Relaxed structures: MgMoO4

In MgMoO4, one O atom in 24 (3-fold site) was replaced by N or S. All runs used one cell of 36 atoms, in which the atoms and the lattice relaxed.

MgMoO4 (Cmcm), relaxed in r2SCAN+SOC:
{"group": "Cmcm", "cell": {"a": 5.738, "b": 8.615, "c": 6.351}, "sites": [["Mg", "4a", 0, 0, 0], ["Mo", "4c", 0, 0.3563, 0.75], ["O", "8f", 0, 0.2377, 0.5295], ["O", "8g", 0.2421, 0.0236, 0.25]]}

N substituting for O (3-fold site) in MgMoO4 (Cmcm), 1 in 24, spin-polarized, relaxed in HSE06:
36
Lattice="2.8805 -4.3526 6.4442 2.8637 4.3411 6.444 -5.7444 0.011 6.4441" pbc="T T T"
Mg -0.02 0.023 3.192
N 1.41 -0.256 4.831
O -1.42 -0.238 4.833
O -0.015 2.061 6.221
Mg 2.857 4.322 6.433
Mg -0.018 0.023 6.472
O 0.001 -2.035 6.667
O 2.857 2.281 6.67
O 1.472 -4.094 8.047
Mo 0.006 -3.061 8.049
O -4.354 0.256 8.025
O -1.408 0.254 8.061
O 1.394 0.256 8.086
Mo -2.883 1.277 8.053
Mo 2.873 1.27 8.063
O 0.005 -2.037 9.433
O -2.897 2.291 9.444
O 2.878 2.307 9.436
Mg 0.018 0.012 9.665
O -2.845 -2.34 9.893
O 2.858 -2.291 9.89
O -0.008 2.048 9.892
Mo -2.795 -1.311 11.276
Mo 2.864 -1.274 11.278
O 4.343 -0.262 11.275
O -1.368 -0.231 11.281
O 1.401 -0.237 11.284
Mo -0.016 3.069 11.277
O -1.493 4.085 11.272
O -2.851 -2.34 12.658
O -0.009 2.048 12.664
Mg 0.019 0.013 12.905
O 0.01 -2.036 13.125
O -1.403 0.249 14.501
O 1.402 0.248 14.497
Mg -0.004 -0.019 16.109

N substituting for O (3-fold site) in MgMoO4 (Cmcm), 1 in 24, spin-polarized, relaxed in PBEsol:
36
Lattice="2.8796 -4.3314 6.3943 2.8654 4.3218 6.3942 -5.7448 0.0093 6.3942" pbc="T T T"
Mg -0.015 0.02 3.171
O -1.405 -0.204 4.795
N 1.409 -0.239 4.794
O -0.012 2.063 6.202
Mg -0.014 0.021 6.419
Mg 2.858 4.304 6.383
O 0 -2.039 6.584
O 2.857 2.258 6.589
O 1.481 -4.105 7.984
Mo 0.005 -3.065 7.986
O -4.363 0.221 7.964
O -1.397 0.221 8.001
O 1.386 0.224 8.022
Mo 2.873 1.245 8
Mo -2.884 1.25 7.993
O 0.004 -2.041 9.389
O -2.897 2.266 9.401
O 2.878 2.283 9.393
Mg 0.013 0.013 9.592
O -2.853 -2.315 9.785
O 2.86 -2.268 9.784
O -0.006 2.056 9.786
Mo -2.802 -1.284 11.189
Mo 2.865 -1.25 11.19
O -1.36 -0.188 11.195
O 1.392 -0.206 11.196
O 4.353 -0.23 11.186
Mo -0.012 3.077 11.19
O -1.499 4.101 11.185
O -2.861 -2.315 12.593
O -0.006 2.055 12.594
Mg 0.016 0.012 12.803
O 0.008 -2.042 12.995
O -1.393 0.217 14.388
O 1.394 0.217 14.386
Mg -0.003 -0.017 15.984

N substituting for O (3-fold site) in MgMoO4 (Cmcm), 1 in 24, spin-polarized, relaxed in r2SCAN:
36
Lattice="2.887 -4.3274 6.3708 2.8679 4.3146 6.3706 -5.7547 0.0124 6.3707" pbc="T T T"
Mg -0.021 0.022 3.156
O -1.412 -0.198 4.778
N 1.414 -0.226 4.776
O -0.015 2.064 6.182
Mg -0.019 0.023 6.398
Mg 2.86 4.296 6.359
O 0.002 -2.036 6.559
O 2.861 2.25 6.561
O -4.37 0.219 7.933
O 1.481 -4.106 7.953
Mo 0.006 -3.063 7.957
O -1.405 0.216 7.974
O 1.389 0.219 7.994
Mo -2.89 1.247 7.963
Mo 2.878 1.239 7.97
O 0.007 -2.041 9.358
O -2.904 2.262 9.37
O 2.883 2.278 9.36
Mg 0.015 0.012 9.557
O -2.852 -2.31 9.748
O 2.864 -2.263 9.745
O -0.008 2.053 9.747
Mo -2.799 -1.279 11.148
Mo 2.87 -1.246 11.149
O 4.358 -0.227 11.145
Mo -0.015 3.075 11.149
O -1.502 4.098 11.144
O -1.359 -0.19 11.154
O 1.398 -0.2 11.155
O -2.859 -2.31 12.546
O -0.008 2.053 12.552
Mg 0.018 0.012 12.757
O 0.011 -2.041 12.945
O -1.399 0.212 14.334
O 1.398 0.211 14.333
Mg -0.003 -0.018 15.925

S substituting for O (3-fold site) in MgMoO4 (Cmcm), 1 in 24, relaxed in HSE06:
36
Lattice="2.9739 -4.4034 6.5617 2.8521 4.3227 6.5622 -5.821 0.0818 6.5597" pbc="T T T"
Mg -0.164 0.034 3.137
O -1.465 -0.242 4.913
S 1.648 0.094 4.915
O -0.114 2.082 6.328
Mg -0.162 0.055 6.706
O -0.012 -2.001 6.81
O 2.876 2.278 6.844
O 1.485 -4.112 8.129
Mo 0.024 -3.061 8.165
O -4.48 0.34 8.152
Mo 2.883 1.24 8.216
Mo -2.972 1.308 8.225
O -1.5 0.266 8.262
O 1.367 0.271 8.26
O 0.062 -2.057 9.559
O 2.876 2.295 9.578
O -2.983 2.377 9.572
Mg 0.083 -0.002 9.871
O -2.769 -2.354 10.07
O 2.84 -2.327 10.087
O -0.061 2.03 10.098
Mo -2.631 -1.375 11.476
Mo 2.918 -1.321 11.486
O -1.137 -0.399 11.501
O 4.437 -0.359 11.472
O 1.509 -0.226 11.498
Mo -0.082 3.056 11.483
O -1.557 4.077 11.472
O -2.795 -2.358 12.875
O -0.057 2.029 12.868
Mg -2.98 4.352 13.079
Mg 0.061 -0.006 13.155
O 0.066 -2.074 13.406
O 1.392 0.252 14.749
O -1.465 0.29 14.777
Mg -0.025 -0.033 16.39

S substituting for O (3-fold site) in MgMoO4 (Cmcm), 1 in 24, relaxed in PBEsol:
36
Lattice="2.9673 -4.3787 6.5015 2.8573 4.3073 6.5026 -5.8186 0.0741 6.4994" pbc="T T T"
Mg -0.165 0.021 3.12
O -1.444 -0.215 4.871
S 1.651 0.151 4.869
O -0.113 2.086 6.301
Mg -0.164 0.048 6.632
O -0.016 -2.008 6.714
O 2.885 2.26 6.75
O 1.49 -4.127 8.046
Mo 0.022 -3.068 8.089
O -4.486 0.301 8.085
Mo 2.89 1.215 8.134
O -1.482 0.229 8.207
O 1.363 0.241 8.168
Mo -2.967 1.273 8.159
O 0.065 -2.063 9.5
O 2.882 2.266 9.519
O -2.978 2.352 9.517
Mg 0.075 0 9.771
O -2.784 -2.323 9.944
O 2.832 -2.302 9.966
O -0.054 2.042 9.974
Mo -2.641 -1.348 11.372
Mo 2.913 -1.291 11.38
O -1.137 -0.364 11.397
O 4.439 -0.32 11.364
O 1.491 -0.191 11.395
Mo -0.075 3.066 11.377
O -1.56 4.095 11.365
O -2.81 -2.327 12.792
O -0.054 2.037 12.778
Mg 0.059 -0.01 13.039
Mg -2.977 4.337 12.963
O 0.069 -2.088 13.257
O 1.386 0.222 14.624
O -1.441 0.253 14.631
Mg -0.021 -0.024 16.241

S substituting for O (3-fold site) in MgMoO4 (Cmcm), 1 in 24, relaxed in r2SCAN:
36
Lattice="2.9741 -4.38 6.4839 2.8597 4.3051 6.4846 -5.8283 0.0766 6.4818" pbc="T T T"
Mg -0.165 0.024 3.11
O -1.452 -0.21 4.858
S 1.655 0.132 4.856
O -0.114 2.089 6.287
Mg 2.843 4.26 6.447
Mg -0.164 0.05 6.617
O -0.015 -2.005 6.699
O 2.889 2.263 6.738
O 1.492 -4.13 8.027
Mo 0.023 -3.068 8.069
O -4.492 0.302 8.061
Mo 2.894 1.214 8.116
Mo -2.973 1.275 8.13
O -1.488 0.227 8.181
O 1.365 0.241 8.151
O 0.063 -2.064 9.479
O 2.885 2.264 9.498
O -2.981 2.359 9.481
Mg 0.074 0.001 9.746
O -2.782 -2.328 9.914
O 2.838 -2.299 9.935
O -0.057 2.041 9.947
Mo -2.638 -1.353 11.341
Mo 2.917 -1.29 11.349
O 4.445 -0.321 11.333
Mo -0.078 3.067 11.347
O -1.563 4.097 11.335
O -1.139 -0.362 11.366
O 1.497 -0.189 11.364
O -0.055 2.038 12.747
O -2.808 -2.332 12.758
Mg 0.058 -0.009 13.002
O 0.068 -2.09 13.211
O 1.39 0.218 14.581
O -1.449 0.251 14.59
Mg -0.022 -0.026 16.194

S substituting for O (3-fold site) in MgMoO4 (Cmcm), 1 in 24, relaxed in r2SCAN+SOC:
36
Lattice="2.9738 -4.3803 6.4837 2.8594 4.305 6.4841 -5.8286 0.0764 6.4819" pbc="T T T"
Mg -0.166 0.024 3.11
O -1.453 -0.21 4.858
S 1.654 0.132 4.856
O -0.114 2.088 6.287
Mg 2.843 4.26 6.446
Mg -0.164 0.05 6.617
O -0.015 -2.006 6.699
O 2.888 2.263 6.737
O 1.491 -4.13 8.026
Mo 0.022 -3.069 8.068
O -4.492 0.302 8.061
Mo 2.893 1.213 8.115
Mo -2.973 1.275 8.13
O -1.489 0.227 8.181
O 1.365 0.24 8.151
O 0.063 -2.065 9.478
O 2.884 2.264 9.498
O -2.981 2.358 9.481
Mg 0.074 0 9.746
O -2.783 -2.328 9.914
O 2.837 -2.299 9.936
O -0.057 2.041 9.946
Mo -2.638 -1.354 11.34
Mo 2.916 -1.291 11.349
O 4.444 -0.321 11.333
Mo -0.079 3.067 11.347
O -1.564 4.096 11.334
O -1.14 -0.362 11.365
O 1.496 -0.189 11.365
O -0.056 2.037 12.746
O -2.809 -2.333 12.758
Mg 0.058 -0.009 13.002
O 0.067 -2.091 13.21
O 1.39 0.217 14.58
O -1.45 0.25 14.59
Mg -0.023 -0.027 16.193
